Trigonal BeCd2ZnTe4 from first principles

BeCd2ZnTe4 was modelled from BeCd2ZnS4 (R3m; itself made from CdS by substitution) by replacing S by Te.

How was it computed?
Our DFT code relaxed the cell in r2SCAN, with our DFT code's soft PAW datasets, plane waves to 500 eV, Gaussian smearing of 0.02 eV. That geometry also served for the hybrid HSE06 (our DFT code).

Computing times, on virtual CPUs of a shared AMD EPYC server
Method | k-points | One run
r2SCAN (our DFT code) | 7×7×7 | 2 min on 1 CPU
LAK (VASP) | 7×7×7 | not given
HSE06 (our DFT code) | 4×4×4 | 78 s on 2 CPUs
HISS (our DFT code) | 4×4×4 | 79 s on 2 CPUs
One run is the wall time to compute the 8-atom cell from scratch, at fixed geometry with those k-points, plus any analysis of its bands, orbitals and charges, which differs between methods.

Spin-orbit coupling is left out of the properties listed below, though the crystal holds Te. For the thermal conductivity, force constants were fitted to randomly displaced supercells, with k-meshes of their own, for the phonons' Boltzmann equation with three-phonon, four-phonon and isotope scattering. The crystal is perfect, ordered and at its 0 K volume, and conduction and scattering by electrons are left out. With r2SCAN or PBEsol, half of about 90 measured crystals came within a fifth and nine in ten within a factor of 2, not counting the softest and most anharmonic, for which no value is given. A random alloy can conduct several times less than an ordered one, and tens of times less if its masses differ widely. A learned potential lacks long-range dipole forces, and is typically 10 to 25% from DFT.

Where are the atoms?
data_BeCd2ZnTe4
_symmetry_space_group_name_H-M 'R3m'
_symmetry_Int_Tables_number 160
_cell_length_a 4.387
_cell_length_b 4.387
_cell_length_c 43.68
_cell_angle_alpha 90
_cell_angle_beta 90
_cell_angle_gamma 120
loop_
_atom_site_label
_atom_site_fract_x
_atom_site_fract_y
_atom_site_fract_z
Be1 0 0 0.5021
Te1 0 0 0.9319
Te2 0 0 0.1849
Te3 0 0 0.4465
Te4 0 0 0.6895
Zn1 0 0 0.2454
Cd1 0 0 0.9962
Cd2 0 0 0.7535

What is known of its stability?
At 0 K, r2SCAN finds no imaginary vibration at the zone centre, though PBEsol in our DFT code finds a vibration that is very soft or unstable.

What does the calculation predict?
Property | Method and value
Band gap (eV) | r2SCAN gives 1.54, HSE06 gives 1.92
Formation energy (eV/atom) | r2SCAN gives −0.478
Volume per atom (Å³) | r2SCAN gives 30.33
Mean lattice thermal conductivity at 300 K (W/(m K)) | r2SCAN gives 3.88

In r2SCAN the gap is direct; the valence edge is mainly Te p; the conduction edge is mainly Cd s, Te s and Zn s. SOGGA in the program VASP disagrees on the formation energy, giving −0.266 eV/atom. LDA in the program VASP disagrees on the band gap, giving 0.84 eV.